Trigonal GaAl2BSb4 from first principles

This crystal was derived from GaAl2BP4 (R3m; itself made from AlP by substitution) by replacing P by Sb.

Method
The geometry is from r2SCAN (our DFT code, 500 eV cutoff) under symmetry constraints. Values from PBEsol (our DFT code) and the machine-learned potential PET-OMat-S follow a separate relaxation.

Computing times, on virtual CPUs of a shared AMD EPYC server
Method | k-points | One run
r2SCAN (our DFT code) | 10×10×10 | 3.2 min on 1 CPU
r2SCAN (VASP) | 10×10×10 | not given
PBEsol (our DFT code) | 10×10×10 | 2.1 min on 1 CPU
r2SCAN+SOC (our DFT code) | 10×10×10 | 5 min on 4 CPUs
TASK (VASP) | 10×10×10 | not given
HSE06 (VASP) | 10×10×10 | not given
PET-OMat-S | n/a | under 1 s on 1 CPU
One run is the wall time to compute the 8-atom cell from scratch, at fixed geometry with those k-points, plus any analysis of its bands, orbitals and charges, which differs between methods. HSE06 (VASP) takes its exact exchange from every second k-point along each axis.

The hardness isn't simulated, but is estimated as 0.151 times the shear modulus, by Teter's empirical rule. In tests on known covalent crystals, that was typically within 20% of the measured hardness, and at times 50% off. It leaves out the hardening of real samples by alloying, dopants and other defects. The density of states is a broadened average over interpolated bands, and can be 20% or more from the value at the Fermi level itself.

Structure
The crystal is trigonal (R3m). Its primitive cell in fractional coordinates:
a, b, c = 4.201, 4.201, 14.083 Å; α, β, γ = 90°, 98.58°, 120°
B 0.0016 0.5008 0.5025
Al 0.001 0.0005 0.0014
Al 0.4926 0.2463 0.7388
Sb 0.1289 0.0644 0.1933
Sb 0.6353 0.8177 0.453
Sb 0.1119 0.556 0.6679
Sb 0.6204 0.3102 0.9305
Ga 0.5084 0.7542 0.2625

Properties
Property | r2SCAN | PBEsol | PET-OMat-S
Formation energy (eV/atom) | 0.022 | 0.134 | 0.112
Volume per atom (Å³) | 26.51 | 26.13 | 27.20
Bulk modulus (GPa) | n/a | 59 | 54
Vickers hardness estimate (GPa) | n/a | 5.0 | 4.5
Density of states at E_F (states/eV per atom) | 0.03 | 0.04 | n/a
Shear modulus (GPa) | n/a | 33 | 30

It has no band gap in r2SCAN, and the states at the Fermi level are mainly Sb p.

Stability
At 0 K, PBEsol finds no imaginary vibration at the zone centre. In r2SCAN it is unstable against its elements.